TlMn4SbO9 (C2/m)

The starting structure is that of Tl2Ti4O9 (C2/m), with Ti replaced by Mn, and the Tl on one of its sites replaced by Sb.

Method
VASP relaxed the atoms and the lattice in PBE+U, with PBE PAW potentials (O, Mn_pv, Sb, Tl_d), a 520 eV cutoff, Gaussian smearing of 0.05 eV, U = 3.9 eV on Mn d and 6×6×2 k-points along the computed cell's own vectors. r2SCAN was run once at that geometry, with no U, from the same starting spins. The spins are collinear and spin–orbit coupling is left out, so no moment has an orbital part. An atom's moment is the part within a sphere round it, so the atoms' moments needn't add up to the cell's. In a test, such moments on V to Ni lay typically 0.2 to 0.4 μB from measured ordered moments. In a test, a search of spin orders like the one below ended with antiparallel spins for three in four known antiferromagnets, and with parallel ones for seven in eight ferromagnets.

Computing times, on virtual CPUs of a shared server
Method | k-points | Work | Runs | Total CPU time
PBE+U (VASP) | 6×6×2 | 1 cell of 30 atoms, relaxed | 6 | 14 h
r2SCAN (VASP) | 6×6×2 | 1 cell of 30 atoms, fixed geometry | 1 | 4.2 h
A total includes any relaxation, mostly from another method's geometry, and further runs for band edges, spin states, other properties or references, whose cells and meshes can differ.

A machine-learned potential finds that the relaxed structure, once disturbed, distorts and gains about 56 meV per atom or more. The atoms moved far, or the cell changed much in shape, as it relaxed. So its bonds may not be those of the starting structure. In a metal, r2SCAN tends to overstate moments. The PBE+U formation energy is against the pure elements, each relaxed by the same method but with no U on Mn. It includes the fitted corrections of Wang et al. (2021) that the Materials Project uses: −0.687 eV for each O and −1.668 eV for each Mn. In a test on known compounds, such values lay typically 0.05 eV per atom from measured enthalpies, and over 0.18 in one case of ten. It doesn't show whether the crystal is stable against other compounds.

Structure
The crystal is monoclinic, C2/m (No. 12), with a = 19.950 Å, b = 3.847 Å, c = 11.778 Å, β = 112.0°. These and the sites are of the conventional cell, and the computed one has 30 atoms.

Element | Site | Position | Spin moment in PBE+U (μB) | Spin moment in r2SCAN (μB)
O | 4i | 0.7766, 0, 0.1838 | −0.09 | −0.01
O | 4i | 0.2974, 0, 0.3499 | −0.15 | −0.06
O | 4i | 0.3797, 0, 0.1759 | −0.05 | 0.00
O | 4i | 0.2667, 0, 0.5825 | −0.15 | −0.06
O | 4i | 0.0861, 0, 0.6539 | −0.12 | −0.05
O | 4i | 0.0247, 0, 0.8004 | −0.09 | −0.03
O | 4i | 0.1288, 0, 0.4501 | −0.13 | 0.01
O | 4i | 0.1560, 0, 0.2329 | −0.07 | 0.06
O | 4i | 0.1632, 0, 0.0121 | −0.08 | 0.04
Mn | 4i | 0.2371, 0, 0.1686 | 4.01 | 3.85
Mn | 4i | 0.1735, 0, 0.6201 | 3.64 | 3.37
Mn | 4i | 0.1312, 0, 0.8423 | 3.47 | 3.22
Mn | 4i | 0.2064, 0, 0.3987 | 3.44 | 3.16
Sb | 4i | 0.4806, 0, 0.3088 | 0.03 | 0.04
Tl | 4i | 0.5865, 0, 0.0891 | −0.01 | 0.00

Results
Net spin moment of the 30-atom cell: PBE+U gives 28.00 μB, r2SCAN gives 28.00 μB
Formation energy: PBE+U gives −1.674 eV/atom
Volume: PBE+U gives 13.96 Å³ per atom

In PBE+U the state given has parallel spins, and no gap or one of under 0.1 eV. Its spins started with sizes of 5 μB on Mn. The crystal was first relaxed from a start with parallel spins, and two other patterns of signs were then tried at that geometry. The first state is the one given. The nearest other had antiparallel spins that cancel, and lay 38 meV per atom of Mn above it. An order that wasn't tried may lie lower. The relaxation kept the symmetry of the atoms and their starting spins. Any distortions of under 0.02 Å were then averaged out.